Relaxed structures: WSe2

A second layer was laid on a sheet of WSe2, in different stackings. The atoms and the in-plane lattice relaxed, and the threefold axis kept the layers from sliding.

A sheet of WSe2, relaxed in rev-vdW-DF2 (Quantum ESPRESSO):
3
Lattice="-3.2989 0 0 1.6495 -2.857 0 0 0 16.3748" pbc="T T F"
Se 0 -1.905 6.504
W -1.649 -0.952 8.187
Se 0 -1.905 9.871

A sheet of WSe2, two layers, parallel, Se over Se, relaxed in rev-vdW-DF2 (Quantum ESPRESSO):
6
Lattice="-3.2987 0 0 1.6493 -2.8567 0 0 0 23.3822" pbc="T T F"
Se 0 0 6.406
W 0 -1.904 8.09
Se 0 0 9.775
Se 0 0 13.607
W 0 -1.904 15.293
Se 0 0 16.977

A sheet of WSe2, two layers, parallel, Se over W, relaxed in rev-vdW-DF2 (Quantum ESPRESSO):
6
Lattice="-3.3013 0 0 1.6507 -2.859 0 0 0 22.6822" pbc="T T F"
Se 0 0 6.366
W 0 -1.906 8.049
Se 0 0 9.733
Se 0 -1.906 12.949
W -1.651 -0.953 14.633
Se 0 -1.906 16.316

A sheet of WSe2, two layers, turned 180°, Se over W, relaxed in rev-vdW-DF2 (Quantum ESPRESSO):
6
Lattice="-3.3001 0 0 1.65 -2.8579 0 0 0 22.6822" pbc="T T F"
Se 0 0 6.365
W 0 -1.905 8.048
Se 0 0 9.734
Se 0 -1.905 12.948
W 0 0 14.634
Se 0 -1.905 16.317

A sheet of WSe2, two layers, turned 180°, Se over a hollow, relaxed in rev-vdW-DF2 (Quantum ESPRESSO):
6
Lattice="-3.3018 0 0 1.6509 -2.8594 0 0 0 22.6822" pbc="T T F"
Se 0 0 6.304
W 0 -1.906 7.987
Se 0 0 9.67
Se -1.651 -0.953 13.012
W 0 -1.906 14.696
Se -1.651 -0.953 16.379
